Relaxed structures: Hf3AlN

In Hf3AlN, one Al atom in 6 was replaced by Si, As or Cd. All runs used one cell of 30 atoms, in which the atoms and the lattice relaxed.

Si substituting for Al in Hf3AlN (Cmcm), 1 in 6, relaxed in r2SCAN:
{"group": "Amm2", "cell": {"a": 8.788, "b": 9.932, "c": 11.319}, "sites": [["Al", "2b", 0.5, 0, 0.5876], ["Al", "4d", 0, 0.1585, 0.5794], ["Al", "4e", 0.5, 0.1689, 0.0864], ["Hf", "2a", 0, 0, 0.3765], ["Hf", "2b", 0.5, 0, 0.2856], ["Hf", "4c", 0.2075, 0, 0.7069], ["Hf", "4c", 0.291, 0, 0.9649], ["Hf", "4d", 0, 0.1664, 0.8833], ["Hf", "4e", 0.5, 0.1659, 0.7898], ["Hf", "8f", 0.2013, 0.1668, 0.2023], ["Hf", "8f", 0.2944, 0.1657, 0.4605], ["N", "4c", 0.2492, 0, 0.3314], ["N", "8f", 0.2492, 0.167, 0.834], ["Si", "2a", 0, 0, 0.079]]}

Si substituting for Al in Hf3AlN (Cmcm), 1 in 6, relaxed in PBEsol:
{"group": "Amm2", "cell": {"a": 8.76, "b": 9.866, "c": 11.247}, "sites": [["Al", "2b", 0.5, 0, 0.5873], ["Al", "4d", 0, 0.1588, 0.5799], ["Al", "4e", 0.5, 0.1686, 0.086], ["Hf", "2a", 0, 0, 0.3754], ["Hf", "2b", 0.5, 0, 0.2869], ["Hf", "4c", 0.2084, 0, 0.707], ["Hf", "4c", 0.2898, 0, 0.9644], ["Hf", "4d", 0, 0.1664, 0.882], ["Hf", "4e", 0.5, 0.1662, 0.7911], ["Hf", "8f", 0.2019, 0.1667, 0.2028], ["Hf", "8f", 0.2937, 0.1656, 0.4602], ["N", "4c", 0.2494, 0, 0.3315], ["N", "8f", 0.2491, 0.167, 0.8339], ["Si", "2a", 0, 0, 0.0792]]}

As substituting for Al in Hf3AlN (Cmcm), 1 in 6, relaxed in r2SCAN:
{"group": "Amm2", "cell": {"a": 8.766, "b": 9.946, "c": 11.341}, "sites": [["Al", "2b", 0.5, 0, 0.5879], ["Al", "4d", 0, 0.1547, 0.5791], ["Al", "4e", 0.5, 0.1694, 0.0877], ["As", "2a", 0, 0, 0.0782], ["Hf", "2a", 0, 0, 0.3777], ["Hf", "2b", 0.5, 0, 0.2849], ["Hf", "4c", 0.207, 0, 0.7075], ["Hf", "4c", 0.2959, 0, 0.9642], ["Hf", "4d", 0, 0.1679, 0.8838], ["Hf", "4e", 0.5, 0.1657, 0.7891], ["Hf", "8f", 0.2004, 0.1683, 0.2022], ["Hf", "8f", 0.2958, 0.1658, 0.4606], ["N", "4c", 0.2482, 0, 0.3308], ["N", "8f", 0.2491, 0.1671, 0.8339]]}

As substituting for Al in Hf3AlN (Cmcm), 1 in 6, relaxed in PBEsol:
{"group": "Amm2", "cell": {"a": 8.737, "b": 9.875, "c": 11.271}, "sites": [["Al", "2b", 0.5, 0, 0.5877], ["Al", "4d", 0, 0.1552, 0.5798], ["Al", "4e", 0.5, 0.169, 0.087], ["As", "2a", 0, 0, 0.078], ["Hf", "2a", 0, 0, 0.3769], ["Hf", "2b", 0.5, 0, 0.2861], ["Hf", "4c", 0.2081, 0, 0.7075], ["Hf", "4c", 0.2939, 0, 0.9636], ["Hf", "4d", 0, 0.1679, 0.8825], ["Hf", "4e", 0.5, 0.1661, 0.7903], ["Hf", "8f", 0.2008, 0.1678, 0.2029], ["Hf", "8f", 0.2951, 0.1656, 0.4602], ["N", "4c", 0.2487, 0, 0.3312], ["N", "8f", 0.2492, 0.1671, 0.8339]]}

Cd substituting for Al in Hf3AlN (Cmcm), 1 in 6, relaxed in r2SCAN:
{"group": "Amm2", "cell": {"a": 8.893, "b": 9.936, "c": 11.389}, "sites": [["Al", "2b", 0.5, 0, 0.5859], ["Al", "4d", 0, 0.1669, 0.5804], ["Al", "4e", 0.5, 0.1659, 0.0869], ["Cd", "2a", 0, 0, 0.0813], ["Hf", "2a", 0, 0, 0.3769], ["Hf", "2b", 0.5, 0, 0.292], ["Hf", "4c", 0.2078, 0, 0.7046], ["Hf", "4c", 0.2963, 0, 0.9589], ["Hf", "4d", 0, 0.1689, 0.8724], ["Hf", "4e", 0.5, 0.1668, 0.7895], ["Hf", "8f", 0.2119, 0.1677, 0.2066], ["Hf", "8f", 0.2916, 0.1671, 0.4627], ["N", "4c", 0.2501, 0, 0.3337], ["N", "8f", 0.2502, 0.1666, 0.8334]]}

Cd substituting for Al in Hf3AlN (Cmcm), 1 in 6, relaxed in PBEsol:
{"group": "Amm2", "cell": {"a": 8.858, "b": 9.866, "c": 11.322}, "sites": [["Al", "2b", 0.5, 0, 0.5856], ["Al", "4d", 0, 0.1666, 0.5806], ["Al", "4e", 0.5, 0.1661, 0.0866], ["Cd", "2a", 0, 0, 0.0812], ["Hf", "2a", 0, 0, 0.3755], ["Hf", "2b", 0.5, 0, 0.2932], ["Hf", "4c", 0.2084, 0, 0.7052], ["Hf", "4c", 0.2953, 0, 0.9589], ["Hf", "4d", 0, 0.1688, 0.8714], ["Hf", "4e", 0.5, 0.1666, 0.7909], ["Hf", "8f", 0.2123, 0.1677, 0.2068], ["Hf", "8f", 0.2908, 0.1672, 0.4622], ["N", "4c", 0.25, 0, 0.3337], ["N", "8f", 0.2504, 0.1667, 0.8334]]}
